Relaxed structures: Ta2ZnAl

In Ta2ZnAl, a fraction x of the Zn atoms was replaced by Ga. Every composition used one cell of 12 atoms with 3 of these sites, and the atoms and the lattice relaxed.

Ta2ZnAl (started in Amm2), relaxed in HISS (our DFT code):
{"group": "C2", "cell": {"a": 2.967, "b": 10.565, "c": 4.127, "beta": 90.04}, "sites": [["Al", "2b", 0, 0.3918, 0.5], ["Ta", "2a", 0, 0.9993, 0], ["Ta", "2b", 0, 0.6526, 0.5], ["Zn", "2a", 0, 0.2593, 0]]}

Ta6Zn2GaAl3 (C2), relaxed in PBEsol (our DFT code):
{"group": "C2", "cell": {"a": 8.822, "b": 10.481, "c": 5.097, "beta": 125.17}, "sites": [["Al", "2b", 0, 0.8921, 0.5], ["Al", "4c", 0.1683, 0.3931, 0.8309], ["Ga", "2a", 0, 0.2574, 0], ["Ta", "2a", 0, 0.9991, 0], ["Ta", "2b", 0, 0.1539, 0.5], ["Ta", "4c", 0.1661, 0.4983, 0.3304], ["Ta", "4c", 0.1664, 0.6534, 0.8319], ["Zn", "4c", 0.1628, 0.7585, 0.3263]]}

Ta6Zn2GaAl3 (C2), relaxed in BEEF-vdW (VASP):
{"group": "C2", "cell": {"a": 8.916, "b": 10.601, "c": 5.161, "beta": 125.18}, "sites": [["Al", "2b", 0, 0.1076, 0.5], ["Al", "4c", 0.1683, 0.6069, 0.5052], ["Ga", "2a", 0, 0.7421, 0], ["Ta", "2a", 0, 0.0004, 0], ["Ta", "2b", 0, 0.8465, 0.5], ["Ta", "4c", 0.166, 0.5017, 0.0017], ["Ta", "4c", 0.1666, 0.3472, 0.5011], ["Zn", "4c", 0.1628, 0.2413, 0.9992]]}

Ta6Zn2GaAl3 (C2), relaxed in HISS (our DFT code):
{"group": "C2", "cell": {"a": 8.852, "b": 10.491, "c": 5.114, "beta": 125.23}, "sites": [["Al", "2b", 0, 0.8927, 0.5], ["Al", "4c", 0.1686, 0.3933, 0.8321], ["Ga", "2a", 0, 0.2575, 0], ["Ta", "2a", 0, 0.9992, 0], ["Ta", "2b", 0, 0.1541, 0.5], ["Ta", "4c", 0.1658, 0.4977, 0.3302], ["Ta", "4c", 0.1666, 0.6532, 0.8327], ["Zn", "4c", 0.1629, 0.7585, 0.3268]]}

Ta6Zn2GaAl3 (C2), relaxed in HSE06 (our DFT code):
{"group": "C2", "cell": {"a": 8.872, "b": 10.538, "c": 5.131, "beta": 125.22}, "sites": [["Al", "2b", 0, 0.1073, 0.5], ["Al", "4c", 0.1686, 0.6067, 0.5054], ["Ga", "2a", 0, 0.7425, 0], ["Ta", "2a", 0, 0.0005, 0], ["Ta", "2b", 0, 0.8462, 0.5], ["Ta", "4c", 0.1657, 0.502, 0.0014], ["Ta", "4c", 0.1666, 0.3471, 0.5004], ["Zn", "4c", 0.163, 0.2415, 0.9989]]}

Ta6ZnGa2Al3 (C2), relaxed in PBEsol (our DFT code):
{"group": "C2", "cell": {"a": 8.827, "b": 10.41, "c": 5.129, "beta": 124.98}, "sites": [["Al", "2b", 0, 0.7719, 0.5], ["Al", "4c", 0.1655, 0.2728, 0.4947], ["Ga", "4c", 0.1712, 0.91, 0.0004], ["Ta", "2a", 0, 0.67, 0], ["Ta", "2b", 0, 0.5126, 0.5], ["Ta", "4c", 0.1664, 0.0118, 0.4978], ["Ta", "4c", 0.167, 0.1691, 0.9975], ["Zn", "2a", 0, 0.4091, 0]]}

Ta6ZnGa2Al3 (C2), relaxed in HISS (our DFT code):
{"group": "C2", "cell": {"a": 8.848, "b": 10.416, "c": 5.137, "beta": 124.97}, "sites": [["Al", "2b", 0, 0.772, 0.5], ["Al", "4c", 0.1653, 0.2725, 0.4949], ["Ga", "4c", 0.1713, 0.9098, 0.0009], ["Ta", "2a", 0, 0.6709, 0], ["Ta", "2b", 0, 0.5129, 0.5], ["Ta", "4c", 0.1661, 0.0117, 0.4978], ["Ta", "4c", 0.1673, 0.1691, 0.9976], ["Zn", "2a", 0, 0.409, 0]]}

Ta2GaAl (C2), relaxed in r2SCAN (our DFT code):
{"group": "C2", "cell": {"a": 2.916, "b": 10.401, "c": 4.311, "beta": 90.02}, "sites": [["Al", "2b", 0, 0.3949, 0.5], ["Ga", "2a", 0, 0.2565, 0], ["Ta", "2a", 0, 0.9966, 0], ["Ta", "2b", 0, 0.655, 0.5]]}

Ta2GaAl (started in C2), relaxed in PBEsol (our DFT code):
{"group": "Amm2", "cell": {"a": 4.308, "b": 2.896, "c": 10.363}, "sites": [["Al", "2b", 0.5, 0, 0.395], ["Ga", "2a", 0, 0, 0.2562], ["Ta", "2a", 0, 0, 0.997], ["Ta", "2b", 0.5, 0, 0.6548]]}

Ta2GaAl (C2), relaxed in HISS (our DFT code):
{"group": "C2", "cell": {"a": 2.881, "b": 10.394, "c": 4.342, "beta": 90.05}, "sites": [["Al", "2b", 0, 0.6052, 0.5], ["Ga", "2a", 0, 0.7432, 0], ["Ta", "2a", 0, 0.0021, 0], ["Ta", "2b", 0, 0.3465, 0.5]]}

Ta2GaAl (C2), relaxed in HSE06 (our DFT code):
{"group": "C2", "cell": {"a": 2.884, "b": 10.433, "c": 4.365, "beta": 90.06}, "sites": [["Al", "2b", 0, 0.6052, 0.5], ["Ga", "2a", 0, 0.7433, 0], ["Ta", "2a", 0, 0.002, 0], ["Ta", "2b", 0, 0.3466, 0.5]]}
